Relaxed structures: Co2Ni3

In Co2Ni3, every Ni atom was replaced by Mn, Pd or Pt. Each began in the structure of Co2Ni3, and the atoms and the lattice relaxed within its symmetry.

Co2Ni3 (C2/m), spin-polarized, relaxed in PBEsol:
{"group": "C2/m", "cell": {"a": 7.707, "b": 3.463, "c": 5.444, "beta": 134.35}, "sites": [["Co", "4i", 0.1988, 0, 0.5968], ["Ni", "2a", 0, 0, 0], ["Ni", "4i", 0.0979, 0.5, 0.7993]]}

Co2Pt3 (C2/m), held on the lattice of Co2Ni3, spin-polarized, relaxed in PBEsol:
{"group": "C2/m", "cell": {"a": 7.707, "b": 3.463, "c": 5.444, "beta": 134.35}, "sites": [["Co", "4i", 0.1975, 0, 0.5947], ["Pt", "2a", 0, 0, 0], ["Pt", "4i", 0.0908, 0.5, 0.7897]]}
